Relaxed structures: PbCdSeTe

In PbCdSeTe, every Cd atom was replaced by Mg, Zn or Hg. Each began in the structure of PbCdSeTe, and the atoms and the lattice relaxed within its symmetry.

PbHgSeTe (R3m), unstable to distortion according to a learned potential, relaxed in r2SCAN (VASP):
{"group": "R3m", "cell": {"a": 4.43, "c": 21.278}, "sites": [["Hg", "3a", 0, 0, 0.2426], ["Pb", "3a", 0, 0, 0.7394], ["Se", "3a", 0, 0, 0.0033], ["Te", "3a", 0, 0, 0.5147]]}
